Relaxed structures: Tl2Pb2Se3

In Tl2Pb2Se3, one Pb atom in 8 was replaced by In, Sb or Bi. All runs used one cell of 28 atoms, in which the atoms and the lattice relaxed.

Tl2Pb2Se3 (P-1), relaxed in PBEsol:
{"group": "P-1", "cell": {"a": 4.302, "b": 6.736, "c": 7.5, "alpha": 93.02, "beta": 106.58, "gamma": 90.22}, "sites": [["Pb", "2i", 0.3694, 0.1362, 0.7363], ["Se", "1a", 0, 0, 0], ["Se", "2i", 0.2717, 0.7613, 0.5471], ["Tl", "2i", 0.1127, 0.4057, 0.2181]]}

In substituting for Pb in Tl2Pb2Se3 (P-1), 1 in 8, spin-polarized, relaxed in PBEsol:
28
Lattice="7.181 6.4083 0.0157 6.7479 -2.143 6.81 7.573 -2.0837 -6.7085" pbc="T T T"
Se 14.748 4.314 -6.668
Pb 12.795 2.22 -5.762
Se 10.841 -0.062 -5.113
Tl 9.01 2.04 -3.983
Tl 8.985 -2.062 -3.942
Tl 12.983 -0.092 -2.688
Tl 12.969 4.238 -2.706
Se 4.02 0.002 -1.722
Se 11.216 2.122 -1.565
Se 11.154 -2.137 -1.472
Pb 9.161 4.284 -0.883
Pb 9.122 0.037 -0.85
Pb 16.243 2.168 -0.77
Se 7.08 -2.015 0.074
Se 14.316 -0.012 0.124
Se 7.1 2.099 0.08
In 5.197 0.033 0.724
Pb 12.409 2.151 0.977
Pb 12.358 -2.115 1.054
Se 10.421 4.395 1.618
Se 10.297 0.082 1.7
Se 17.392 2.164 1.774
Tl 8.497 -2.023 2.807
Tl 8.602 2.295 2.766
Tl 12.551 0.059 4.107
Tl 12.53 4.272 4.06
Se 10.729 2.147 5.233
Pb 8.716 -0.034 5.903

Sb substituting for Pb in Tl2Pb2Se3 (P-1), 1 in 8, relaxed in PBEsol:
28
Lattice="7.1908 6.3792 -0.0253 6.6963 -2.1103 6.7914 7.6199 -2.07 -6.7947" pbc="T T T"
Pb 12.847 2.217 -5.857
Se 10.861 -0.034 -5.261
Tl 9.026 2.083 -4.068
Tl 8.998 -2.038 -4.041
Tl 12.993 -0.07 -2.784
Tl 13.023 4.176 -2.795
Se 11.156 -2.102 -1.571
Se 4.07 -0.007 -1.599
Se 11.219 2.107 -1.633
Pb 9.125 4.246 -0.998
Pb 9.13 0.036 -0.945
Pb 16.294 2.166 -0.897
Se 14.338 0.018 0.005
Se 7.09 2.097 0.008
Se 7.189 6.355 -0.018
Se 7.07 -1.979 0.054
Sb 5.2 0.027 0.795
Pb 12.408 2.146 0.921
Pb 12.373 -2.073 0.969
Se 10.443 4.395 1.501
Se 10.295 0.093 1.636
Se 17.436 2.201 1.676
Tl 8.56 2.296 2.71
Tl 8.471 -1.993 2.755
Tl 12.52 0.085 4.009
Tl 12.523 4.256 4.021
Se 10.679 2.166 5.186
Pb 8.603 0.005 5.819

Bi substituting for Pb in Tl2Pb2Se3 (P-1), 1 in 8, relaxed in PBEsol:
28
Lattice="7.1962 6.3899 -0.0134 6.7179 -2.1194 6.795 7.6348 -2.0967 -6.7944" pbc="T T T"
Pb 12.874 2.198 -5.844
Se 10.849 -0.03 -5.234
Tl 9.03 2.101 -4.05
Tl 9.01 -2.082 -4.037
Tl 13.029 4.202 -2.784
Tl 13.016 -0.047 -2.745
Se 11.184 -2.118 -1.576
Se 4.031 -0.003 -1.65
Se 11.236 2.118 -1.617
Pb 9.152 4.271 -0.979
Pb 9.159 0.02 -0.946
Pb 16.333 2.135 -0.907
Se 7.123 -2.037 0.03
Se 14.363 0.006 0.019
Se 7.129 2.109 0.012
Se 7.197 6.37 -0.01
Bi 5.225 0.03 0.829
Pb 12.428 2.14 0.935
Pb 12.399 -2.1 0.965
Se 10.416 4.345 1.546
Se 10.327 0.053 1.631
Se 17.484 2.168 1.661
Tl 8.503 -2.043 2.744
Tl 8.57 2.222 2.732
Tl 12.541 0.071 4.015
Tl 12.549 4.269 4.047
Se 10.723 2.159 5.2
Pb 8.629 0.013 5.834
